Relaxed structures: NbC

One point defect at a time was put into NbC: C vacancy; Nb vacancy. The perfect cell has 54 atoms. Its lattice was held, and the atoms relaxed.

A neutral C vacancy in NbC (Fm-3m), 54-atom cell, relaxed in PBEsol (Quantum ESPRESSO):
{"group": "Fm-3m", "cell": {"a": 13.342}, "sites": [["C", "24e", 0, 0, 0.167], ["C", "32f", 0.167, 0.167, 0.167], ["C", "48i", 0, 0.1661, 0.3339], ["Nb", "4a", 0, 0, 0], ["Nb", "24e", 0, 0, 0.327], ["Nb", "32f", 0.1656, 0.1656, 0.3344], ["Nb", "48h", 0, 0.1685, 0.1685]]}

A neutral Nb vacancy in NbC (Fm-3m), 54-atom cell, relaxed in PBEsol (Quantum ESPRESSO):
{"group": "Fm-3m", "cell": {"a": 13.342}, "sites": [["C", "4b", 0, 0, 0.5], ["C", "24e", 0, 0, 0.1685], ["C", "32f", 0.1665, 0.1665, 0.1665], ["C", "48i", 0, 0.1669, 0.3331], ["Nb", "24e", 0, 0, 0.3371], ["Nb", "32f", 0.1662, 0.1662, 0.3338], ["Nb", "48h", 0, 0.1639, 0.1639]]}
